Relaxed structures: FeAl2O4

In FeAl2O4, one Fe atom in 4 was replaced by Ag or Au. All runs used one cell of 28 atoms, in which the atoms and the lattice relaxed.

FeAl2O4 (I41/amd), spin-polarized, relaxed in PBEsol (VASP):
{"group": "I4_1/amd", "origin": 2, "cell": {"a": 5.748, "c": 8.127}, "sites": [["Al", "8d", 0, 0, 0.5], ["Fe", "4a", 0, 0.25, 0.875], ["O", "16h", 0, 0.0294, 0.2646]]}

Ag substituting for Fe in FeAl2O4 (I41/amd), 1 in 4, spin-polarized, relaxed in PBEsol (VASP):
{"group": "P-4m2", "cell": {"a": 5.78, "c": 8.223}, "sites": [["Ag", "1a", 0, 0, 0], ["Al", "4j", 0, 0.2507, 0.3772], ["Al", "4k", 0.2469, 0.5, 0.1281], ["Fe", "1c", 0.5, 0.5, 0.5], ["Fe", "2g", 0, 0.5, 0.7537], ["O", "4j", 0, 0.2231, 0.6097], ["O", "4j", 0, 0.2934, 0.1556], ["O", "4k", 0.2262, 0.5, 0.3695], ["O", "4k", 0.2796, 0.5, 0.8893]]}

Au substituting for Fe in FeAl2O4 (I41/amd), 1 in 4, spin-polarized, relaxed in PBEsol (VASP):
{"group": "P-4m2", "cell": {"a": 5.785, "c": 8.246}, "sites": [["Al", "4j", 0, 0.2507, 0.3785], ["Al", "4k", 0.2485, 0.5, 0.1285], ["Au", "1a", 0, 0, 0], ["Fe", "1c", 0.5, 0.5, 0.5], ["Fe", "2g", 0, 0.5, 0.7558], ["O", "4j", 0, 0.2231, 0.6097], ["O", "4j", 0, 0.2954, 0.1573], ["O", "4k", 0.2263, 0.5, 0.3695], ["O", "4k", 0.2804, 0.5, 0.8897]]}
